Monoclinic Ru3Rh4 from first principles

The starting structure is that of Rh (Fm-3m), with 3/7 of the Rh replaced by Ru in one ordered arrangement.

Method
Structure relaxed by PBE in the program Quantum ESPRESSO. Relaxed separately: the machine-learned potential PET-OMAD-S.

Computing times, on virtual CPUs of a shared server
Method | k-points | One run
PBE (Quantum ESPRESSO) | 13×13×4 | 2.4 min on 16 CPUs
PET-OMAD-S | n/a | under 1 s on 1 CPU
One run is the wall time to compute the 7-atom cell from scratch, at fixed geometry with those k-points, plus any analysis of its bands, orbitals and charges, which differs between methods.

The density of states is a broadened average over interpolated bands, and can be 20% or more from the value at the Fermi level itself.

Structure
The crystal is monoclinic (C2/m). Its primitive cell in fractional coordinates:
a, b, c = 4.675, 4.675, 8.12 Å; α, β, γ = 95.52°, 95.52°, 33.56°
Ru 0.2154 0.2154 0.362
Ru 0.5 0.5 0.5
Ru 0.7846 0.7846 0.638
Rh 0.0707 0.0707 0.7807
Rh 0.3563 0.3563 0.9271
Rh 0.6437 0.6437 0.0729
Rh 0.9293 0.9293 0.2193

Properties
Formation energy (eV/atom): PBE gives 0.021, PET-OMAD-S gives 0.043
Volume per atom (Å³): PBE gives 13.94, PET-OMAD-S gives 13.41
Bulk modulus (GPa): PET-OMAD-S gives 295
Density of states at E_F (states/eV per atom): PBE gives 1.11

It has no band gap in PBE, and the states at the Fermi level are mainly Rh d and Ru d.

Stability
At 0 K, PET-OMAD-S finds no imaginary vibration in a supercell of 56 atoms. In PBE it is unstable against its elements.